Relaxed structures: VRu3

Films of VRu3 with (0001) faces were cut to different thicknesses. Each has the bulk's composition, and bare surfaces. The in-plane lattice was held at the bulk's, and all atoms relaxed.

VRu3 (P63/mmc), relaxed in r2SCAN+SOC:
{"group": "P6_3/mmc", "cell": {"a": 5.418, "c": 4.226}, "sites": [["Ru", "6h", 0.1695, 0.3389, 0.75], ["V", "2c", "1/3", "2/3", 0.25]]}

The (0001) surface of VRu3 (P63/mmc), 4.2 Å film, relaxed in r2SCAN:
8
Lattice="5.4188 0 0 -2.7094 4.6928 0 0 0 15.1078" pbc="T T F"
Ru 1.359 0.785 6.553
Ru 4.06 0.785 6.553
Ru 2.709 3.124 6.553
V 0 3.129 6.699
V 2.709 1.564 8.409
Ru 0 1.569 8.554
Ru -1.35 3.908 8.554
Ru 1.35 3.908 8.554

The (0001) surface of VRu3 (P63/mmc), 4.2 Å film, relaxed in PBEsol:
8
Lattice="5.3856 0 0 -2.6928 4.6641 0 0 0 15.1078" pbc="T T F"
Ru 1.353 0.781 6.559
Ru 4.032 0.781 6.559
Ru 2.693 3.102 6.559
V 0 3.109 6.678
V 2.693 1.555 8.43
Ru 0 1.563 8.548
Ru -1.34 3.883 8.548
Ru 1.34 3.883 8.548

The (0001) surface of VRu3 (P63/mmc), 4.2 Å film, relaxed in r2SCAN+SOC:
8
Lattice="5.4182 0 0 -2.7091 4.6923 0 0 0 15.1078" pbc="T T F"
Ru 1.359 0.785 6.553
Ru 4.059 0.785 6.553
Ru 2.709 3.123 6.553
V 0 3.128 6.698
V 2.709 1.564 8.41
Ru 0 1.57 8.555
Ru -1.35 3.907 8.555
Ru 1.35 3.907 8.555

The (0001) surface of VRu3 (P63/mmc), 6.3 Å film, relaxed in r2SCAN:
12
Lattice="5.4188 0 0 -2.7094 4.6928 0 0 0 17.2157" pbc="T T F"
Ru 1.36 0.785 6.544
Ru 4.059 0.785 6.544
Ru 2.709 3.123 6.544
V 0 3.129 6.674
Ru 0 1.59 8.608
V 2.709 1.564 8.608
Ru -1.332 3.898 8.608
Ru 1.333 3.898 8.608
V 0 3.129 10.542
Ru 1.36 0.785 10.671
Ru 4.059 0.785 10.671
Ru 2.709 3.123 10.671

The (0001) surface of VRu3 (P63/mmc), 6.3 Å film, relaxed in PBEsol:
12
Lattice="5.3856 0 0 -2.6928 4.6641 0 0 0 17.2157" pbc="T T F"
Ru 1.352 0.78 6.552
Ru 4.034 0.78 6.552
Ru 2.693 3.103 6.552
V 0 3.109 6.657
Ru 0 1.58 8.608
V 2.693 1.555 8.608
Ru -1.324 3.874 8.608
Ru 1.324 3.874 8.608
V 0 3.109 10.559
Ru 1.352 0.78 10.663
Ru 4.034 0.78 10.663
Ru 2.693 3.103 10.663

The (0001) surface of VRu3 (P63/mmc), 6.3 Å film, relaxed in r2SCAN+SOC:
12
Lattice="5.4182 0 0 -2.7091 4.6923 0 0 0 17.2157" pbc="T T F"
Ru 1.36 0.785 6.543
Ru 4.059 0.785 6.543
Ru 2.709 3.122 6.543
V 0 3.128 6.672
Ru 0 1.589 8.608
V 2.709 1.564 8.608
Ru -1.333 3.898 8.608
Ru 1.333 3.898 8.608
V 0 3.128 10.543
Ru 1.36 0.785 10.673
Ru 4.059 0.785 10.673
Ru 2.709 3.122 10.673

The (0001) surface of VRu3 (P63/mmc), 8.4 Å film, relaxed in r2SCAN:
16
Lattice="5.4188 0 0 -2.7094 4.6928 0 0 0 19.3235" pbc="T T F"
Ru 1.364 0.787 6.525
Ru 4.055 0.787 6.525
Ru 2.709 3.118 6.525
V 0 3.129 6.691
V 2.709 1.564 8.433
Ru 0 1.597 8.587
Ru -1.326 3.894 8.587
Ru 1.326 3.894 8.587
Ru 1.383 0.799 10.737
Ru 4.036 0.799 10.737
Ru 2.709 3.096 10.737
V 0 3.129 10.89
V 2.709 1.564 12.632
Ru 0 1.575 12.799
Ru -1.346 3.905 12.799
Ru 1.346 3.905 12.799

The (0001) surface of VRu3 (P63/mmc), 8.4 Å film, relaxed in PBEsol:
16
Lattice="5.3856 0 0 -2.6928 4.6641 0 0 0 19.3235" pbc="T T F"
Ru 1.356 0.783 6.539
Ru 4.029 0.783 6.539
Ru 2.693 3.098 6.539
V 0 3.109 6.679
V 2.693 1.555 8.46
Ru 0 1.585 8.591
Ru -1.321 3.872 8.591
Ru 1.321 3.872 8.591
Ru 1.372 0.792 10.733
Ru 4.013 0.792 10.733
Ru 2.693 3.08 10.733
V 0 3.109 10.864
V 2.693 1.555 12.644
Ru 0 1.566 12.785
Ru -1.337 3.881 12.785
Ru 1.337 3.881 12.785

The (0001) surface of VRu3 (P63/mmc), 8.4 Å film, relaxed in r2SCAN+SOC:
16
Lattice="5.4182 0 0 -2.7091 4.6923 0 0 0 19.3235" pbc="T T F"
Ru 1.364 0.787 6.523
Ru 4.055 0.787 6.523
Ru 2.709 3.118 6.523
V 0 3.128 6.69
V 2.709 1.564 8.434
Ru 0 1.596 8.586
Ru -1.327 3.894 8.586
Ru 1.327 3.894 8.586
Ru 1.383 0.798 10.738
Ru 4.036 0.798 10.738
Ru 2.709 3.096 10.738
V 0 3.128 10.889
V 2.709 1.564 12.634
Ru 0 1.574 12.8
Ru -1.346 3.905 12.8
Ru 1.346 3.905 12.8
